Relaxed structures: AgCl

The outermost plane of Ag on both faces of a (001) film of AgCl was replaced by Na, Cu or Au. The film has 8 atoms in its cell. They relaxed, at the in-plane lattice that an earlier step gave it.

A (001) film of AgCl, about 11 Å thick, relaxed in PBEsol (GPAW):
8
Lattice="3.85 0 0 0 3.85 0 0 0 21.167" pbc="T T F"
Cl 0.962 0.962 6.398
Ag 2.887 2.887 6.607
Ag 0.962 0.962 9.125
Cl 2.887 2.887 9.282
Cl 0.962 0.962 11.885
Ag 2.887 2.887 12.042
Ag 0.962 0.962 14.56
Cl 2.887 2.887 14.769

A (001) film of AgCl, about 11 Å thick, relaxed in r2SCAN+D4 (VASP):
8
Lattice="3.85 0 0 0 3.85 0 0 0 21.167" pbc="T T F"
Cl 0.962 0.962 6.287
Ag 2.887 2.887 6.51
Ag 0.962 0.962 9.09
Cl 2.887 2.887 9.245
Cl 0.962 0.962 11.922
Ag 2.887 2.887 12.077
Ag 0.962 0.962 14.657
Cl 2.887 2.887 14.881

A (001) film of AgCl, about 11 Å thick, with Na for the outermost Ag, relaxed in PBEsol (GPAW):
8
Lattice="3.85 0 0 0 3.85 0 0 0 21.3502" pbc="T T F"
Cl 0.962 0.962 6.474
Na 2.887 2.887 6.655
Ag 0.962 0.962 9.196
Cl 2.887 2.887 9.383
Cl 0.962 0.962 11.968
Ag 2.887 2.887 12.154
Na 0.962 0.962 14.695
Cl 2.887 2.887 14.876

A (001) film of AgCl, about 11 Å thick, with Cu for the outermost Ag, relaxed in PBEsol (GPAW):
8
Lattice="3.85 0 0 0 3.85 0 0 0 21.3502" pbc="T T F"
Cl 0.962 0.962 6.638
Cu 2.887 2.887 7.041
Ag 0.962 0.962 9.242
Cl 2.887 2.887 9.338
Cl 0.962 0.962 12.012
Ag 2.887 2.887 12.108
Cu 0.962 0.962 14.309
Cl 2.887 2.887 14.712

A (001) film of AgCl, about 11 Å thick, with Au for the outermost Ag, relaxed in PBEsol (GPAW):
8
Lattice="3.85 0 0 0 3.85 0 0 0 21.3502" pbc="T T F"
Cl 0.962 0.962 6.481
Au 2.887 2.887 6.581
Ag 0.962 0.962 9.26
Cl 2.887 2.887 9.351
Cl 0.962 0.962 11.999
Ag 2.887 2.887 12.09
Au 0.962 0.962 14.769
Cl 2.887 2.887 14.869

A (001) film of AgCl, about 11 Å thick, with Au for the outermost Ag, relaxed in r2SCAN+D4 (VASP):
8
Lattice="3.85 0 0 0 3.85 0 0 0 21.3502" pbc="T T F"
Cl 0.962 0.962 6.363
Au 2.887 2.887 6.478
Ag 0.962 0.962 9.217
Cl 2.887 2.887 9.324
Cl 0.962 0.962 12.026
Ag 2.887 2.887 12.133
Au 0.962 0.962 14.873
Cl 2.887 2.887 14.987
